Relaxed structures: Al2O3

The amount of Te in Al2O3 was varied, by putting it in place of one Al atom in cells of 40 and 20 atoms. In each cell the atoms and the lattice relaxed.

Te substituting for Al in Al2O3 (Pbcn), 6.25% Te, spin-polarized, relaxed in HSE06:
40
Lattice="-0.0582 4.8991 5.0217 -0.0559 -4.875 4.9983 7.0725 -0.0015 -0.081" pbc="T T T"
O 6.845 -0.311 1.31
O 2.417 -0.531 1.969
Al 4.289 -1.218 2.313
Al 6.214 1.246 2.344
O 1.021 1.961 2.284
Al 2.733 1.238 2.648
Al 0.748 -1.212 2.661
O 5.965 -1.948 2.998
O 4.539 0.53 2.955
O 5.889 2.968 2.992
O 3.508 -2.213 3.677
O 3.493 2.688 3.673
O 6.91 0.33 3.751
O 1.105 -1.557 4.422
O 2.429 0.612 4.467
O 1.034 3.013 4.625
Al 4.27 -3.634 4.763
Al 6.271 -1.175 4.789
Al 4.256 1.233 4.794
Al 6.181 3.619 4.826
Al 2.753 -1.157 5.068
Al 2.767 3.615 5.097
Te 0.946 -3.796 5.163
Al 0.723 1.224 5.158
O 4.551 -0.522 5.44
O 5.821 -2.903 5.525
O 5.899 1.928 5.493
O 4.527 4.365 5.455
O 3.331 -2.735 6.13
O 6.99 -0.223 6.226
O 3.482 2.237 6.187
O 2.402 -0.516 6.879
O 1.014 1.904 7.056
Al 4.213 -1.196 7.294
Al 6.229 1.237 7.273
Al 2.76 1.235 7.521
Al 0.69 -1.194 7.675
O 4.603 0.556 7.885
O 6.932 0.127 8.684
O 2.561 0.398 9.17

Te substituting for Al in Al2O3 (Pbcn), 6.25% Te, spin-polarized, relaxed in PBEsol:
40
Lattice="-0.0571 4.9183 5.04 -0.0584 -4.8878 5.0104 7.1069 0.001 -0.0818" pbc="T T T"
O 6.88 -0.305 1.309
O 2.429 -0.534 1.972
Al 4.318 -1.222 2.314
O 1.019 1.968 2.287
Al 6.232 1.254 2.351
Al 0.753 -1.212 2.672
Al 2.746 1.241 2.653
O 5.998 -1.95 3.008
O 4.562 0.535 2.966
O 5.914 2.979 3.006
O 3.528 -2.213 3.685
O 3.506 2.701 3.685
O 6.955 0.321 3.754
O 1.115 -1.575 4.447
O 2.441 0.614 4.476
O 1.039 3.024 4.633
Al 4.287 -3.647 4.77
Al 6.291 -1.179 4.808
Al 4.282 1.247 4.809
Al 6.215 3.642 4.834
Al 2.772 -1.158 5.083
Al 2.771 3.639 5.116
Te 0.945 -3.781 5.197
Al 0.73 1.228 5.175
O 4.574 -0.517 5.46
O 5.934 1.939 5.509
O 4.55 4.382 5.479
O 5.825 -2.899 5.557
O 3.337 -2.74 6.144
O 7.027 -0.219 6.239
O 3.5 2.25 6.204
O 2.413 -0.513 6.896
O 1.019 1.917 7.076
Al 4.237 -1.192 7.318
Al 6.262 1.244 7.302
Al 2.767 1.249 7.542
Al 0.708 -1.183 7.701
O 4.624 0.568 7.911
O 6.958 0.127 8.7
O 2.579 0.406 9.19

Te substituting for Al in Al2O3 (Pbcn), 6.25% Te, spin-polarized, relaxed in r2SCAN:
40
Lattice="-0.0588 4.9124 5.0352 -0.0578 -4.8785 5.0023 7.094 -0.0007 -0.0826" pbc="T T T"
O 6.871 -0.311 1.307
O 2.424 -0.53 1.973
Al 4.299 -1.217 2.314
Al 6.225 1.252 2.349
O 1.024 1.969 2.286
Al 0.752 -1.213 2.665
Al 2.743 1.242 2.652
O 5.985 -1.947 3.002
O 4.553 0.533 2.96
O 5.903 2.974 2.998
O 3.52 -2.21 3.681
O 3.503 2.698 3.682
O 6.934 0.334 3.753
O 1.112 -1.556 4.435
O 2.436 0.616 4.472
O 1.04 3.018 4.633
Al 4.276 -3.637 4.769
Al 6.285 -1.172 4.796
Al 4.267 1.242 4.806
Al 6.201 3.631 4.833
Al 2.764 -1.154 5.076
Al 2.774 3.628 5.106
Te 0.94 -3.788 5.172
Al 0.725 1.23 5.167
O 5.822 -2.897 5.54
O 4.565 -0.516 5.45
O 5.915 1.939 5.504
O 4.542 4.377 5.47
O 3.339 -2.733 6.139
O 7.012 -0.217 6.23
O 3.489 2.247 6.198
O 2.408 -0.509 6.888
O 1.017 1.915 7.074
Al 4.226 -1.189 7.306
Al 6.248 1.246 7.289
Al 2.766 1.245 7.535
Al 0.694 -1.185 7.683
O 4.616 0.566 7.896
O 6.948 0.128 8.69
O 2.574 0.407 9.182

Te substituting for Al in Al2O3 (Pbcn), 12.5% Te, spin-polarized, relaxed in HSE06:
20
Lattice="0.0133 4.9881 0.0262 -0.0953 0.0272 5.0677 7.1545 0.0199 -0.1362" pbc="T T T"
Te 1.019 1.097 0.041
Al 2.921 3.726 0.05
O 4.66 4.434 0.412
O 5.957 2.005 0.519
O 3.434 2.193 1.054
O 6.936 4.647 1.372
O 2.508 4.458 1.886
Al 6.3 1.295 2.278
Al 4.334 3.821 2.348
O 1.037 1.971 2.385
Al 2.82 1.275 2.516
Al 0.719 3.715 2.766
O 4.629 0.603 2.858
O 5.962 3.023 3.067
O 3.524 2.758 3.662
O 6.831 0.278 3.756
O 2.644 0.482 4.214
O 1.089 3.545 4.584
Al 4.308 1.295 4.766
Al 6.249 3.753 4.905

Te substituting for Al in Al2O3 (Pbcn), 12.5% Te, spin-polarized, relaxed in PBEsol (doubtful):
20
Lattice="0.0145 4.9681 0.0079 -0.0842 0.0083 5.087 7.2084 0.0218 -0.1201" pbc="T T T"
Te 1.032 1.088 0.043
Al 2.938 3.724 0.055
O 4.698 4.419 0.409
O 6.012 1.992 0.518
O 3.487 2.196 1.071
O 6.974 4.627 1.375
O 2.52 4.443 1.885
Al 6.346 1.274 2.285
Al 4.375 3.783 2.344
O 1.056 1.954 2.377
Al 2.848 1.266 2.533
Al 0.72 3.709 2.773
O 4.673 0.589 2.875
O 6.013 2.988 3.083
O 6.893 0.245 3.749
O 3.549 2.74 3.677
O 2.703 0.458 4.231
O 1.092 3.516 4.643
Al 4.363 1.271 4.779
Al 6.301 3.721 4.925

Te substituting for Al in Al2O3 (Pbcn), 12.5% Te, spin-polarized, relaxed in r2SCAN:
20
Lattice="0.016 4.9904 0.0282 -0.0951 0.0291 5.0753 7.1892 0.0236 -0.1355" pbc="T T T"
Te 1.016 1.105 0.045
Al 2.939 3.736 0.052
O 4.686 4.441 0.416
O 5.979 2.01 0.522
O 3.459 2.204 1.067
O 6.974 4.651 1.369
O 2.522 4.465 1.894
Al 6.325 1.297 2.285
O 1.045 1.974 2.386
Al 4.354 3.82 2.352
Al 2.835 1.278 2.523
Al 0.727 3.722 2.771
O 4.652 0.603 2.862
O 5.993 3.024 3.071
O 3.547 2.766 3.673
O 6.863 0.265 3.752
O 2.667 0.49 4.223
O 1.11 3.541 4.591
Al 4.325 1.302 4.778
Al 6.274 3.761 4.911
